Ta4MoRuC2N4 (Cm)

Ta4MoRuC2N4 was built from Ta2MoCN2 (Pm; itself made from TaN by substitution) by replacing 50% of the Mo by Ru in an ordered pattern.

The geometry is from r2SCAN (VASP, 520 eV cutoff) under symmetry constraints. Single-point runs followed with the hybrid HSE06 (VASP). Values from PBEsol (VASP) follow a separate relaxation.

Computing times, on virtual CPUs of a shared AMD EPYC server
Method | k-points | One run
r2SCAN (VASP) | 7×7×7 | not given
r2SCAN (GPAW) | 7×7×7 | 17 min on 8 CPUs
PBEsol (VASP) | 7×7×7 | not given
LAK (VASP) | 7×7×7 | not given
HSE06 (VASP) | 6×6×6 | not given
One run is the wall time to compute the 12-atom cell from scratch, at fixed geometry with those k-points, plus any analysis of its bands, orbitals and charges, which differs between methods. HSE06 (VASP) takes its exact exchange from every second k-point along each axis.

The formation energy's elemental references include diamond-cubic C. HSE06 tends to make a metal's bands too wide and its moments too large, so a GGA is often nearer to measurement. The density of states is a broadened average over interpolated bands, and can be 20% or more from the value at the Fermi level itself.

The crystal is monoclinic (Cm). Its primitive cell in POSCAR format:
Ta4MoRuC2N4
1.0
-2.7572 0 -4.6196
0 5.8129 0
2.493 -2.9064 -4.4654
C N Ru Mo Ta
2 4 1 1 4
Direct
0 0.8135 0.61
0 0.2965 0.61
0.6273 0.1822 0.3835
0.6273 0.7013 0.3835
0.3927 0.9832 0.9909
0.3927 0.5077 0.9909
0.2643 0.4258 0.3517
0.3359 0.919 0.338
0.0126 0 0.0057
0.0126 0.5056 0.0057
0.6651 0.0864 0.6728
0.6694 0.5787 0.6574

At 0 K, the machine-learned potential PET-OMAD-S finds no imaginary vibration in a supercell of 24 atoms. Its r2SCAN energy of mixing from Ta2MoCN2 and Ta2RuCN2 in the Pm structure is +19 meV/atom.

Property | r2SCAN | HSE06 | PBEsol
Formation energy (eV/atom) | −0.561 | n/a | −0.543
Volume per atom (Å³) | 11.54 | n/a | 11.24
Density of states within 0.4 eV of E_F (states/eV per atom) | 0.41 | 0.26 | 0.43

It has no band gap in r2SCAN, and the states at the Fermi level are mainly Ru d and Ta d. It has none in HSE06 either.